Relaxed structures: CsSbWO6

In CsSbWO6, a fraction x of the Sb atoms was replaced by Nb. Every composition used one cell of 18 atoms with 2 of these sites, and the atoms and the lattice relaxed.

CsSbWO6 (Imma), relaxed in PBEsol:
{"group": "Imma", "cell": {"a": 7.243, "b": 7.316, "c": 10.371}, "sites": [["Cs", "4e", 0, 0.25, 0.123], ["O", "4e", 0, 0.25, 0.444], ["O", "4e", 0, 0.25, 0.8247], ["O", "16j", 0.1864, 0.0569, 0.6226], ["Sb", "4d", 0.25, 0.25, 0.75], ["W", "4b", 0, 0, 0.5]]}

CsNbWO6 (Imma), relaxed in PBEsol:
{"group": "Imma", "cell": {"a": 7.305, "b": 7.375, "c": 10.407}, "sites": [["Cs", "4e", 0, 0.25, 0.8706], ["Nb", "4b", 0, 0, 0.5], ["O", "4e", 0, 0.25, 0.1925], ["O", "4e", 0, 0.25, 0.5626], ["O", "16j", 0.1891, 0.0686, 0.3725], ["W", "4c", 0.25, 0.25, 0.25]]}
